Y6PtNi12Au4 (Im-3m)

The starting structure is that of Y6Pt13Ga4 (Im-3m), with the Pt on one of its sites replaced by Ni, and Ga replaced by Au.

VASP relaxed the atoms and the lattice in PBE, with PBE PAW potentials (Ni_pv, Y_sv, Pt, Au), a 520 eV cutoff, Gaussian smearing of 0.1 eV and 4×4×4 k-points along the computed cell's own vectors. The spins are collinear and spin–orbit coupling is left out, so no moment has an orbital part. An atom's moment is the part within a sphere round it, so the atoms' moments needn't add up to the cell's.

Computing times, on virtual CPUs of a shared Intel Xeon server
Method | k-points | Work | Runs | Total CPU time
PBE (VASP) | 4×4×4 | 1 cell of 23 atoms, relaxed | 4 | 6.7 h
A total includes any relaxation, mostly from another method's geometry, and further runs for band edges, spin states, other properties or references, whose cells and meshes can differ.

A machine-learned potential finds that the relaxed structure, once disturbed, distorts and gains about 7 meV per atom or more. The PBE formation energy is against the pure elements, each relaxed by the same method, and has no fitted corrections. In a test on known compounds, such values lay typically 0.05 eV per atom from measured enthalpies, and over 0.18 in one case of ten. It doesn't show whether the crystal is stable against other compounds.

The crystal is cubic, Im-3m (No. 229), with a = 9.137 Å. These and the sites are of the conventional cell, and the computed one has 23 atoms.

Element | Site | Position | Spin moment in PBE (μB)
Ni | 24h | 0, 0.3429, 0.3429 | 0.00
Y | 12e | 0, 0, 0.3026 | 0.00
Pt | 2a | 0, 0, 0 | 0.00
Au | 8c | 1/4, 1/4, 1/4 | 0.00

Property | Method and value
Net spin moment of the 23-atom cell | PBE gives 0.00 μB
Formation energy | PBE gives −0.488 eV/atom
Volume | PBE gives 16.59 Å³ per atom

In PBE the state given has no atom with a moment of 0.1 μB or more, and no gap or one of under 0.1 eV. Its spins started with sizes of 1.5 μB on Ni. The crystal was first relaxed from a start with parallel spins, and two other patterns of signs were then tried at that geometry. Both ended with much the same moments as the first. An order that wasn't tried may lie lower. The relaxation kept the symmetry of the atoms and their starting spins. Any distortions of under 0.02 Å were then averaged out.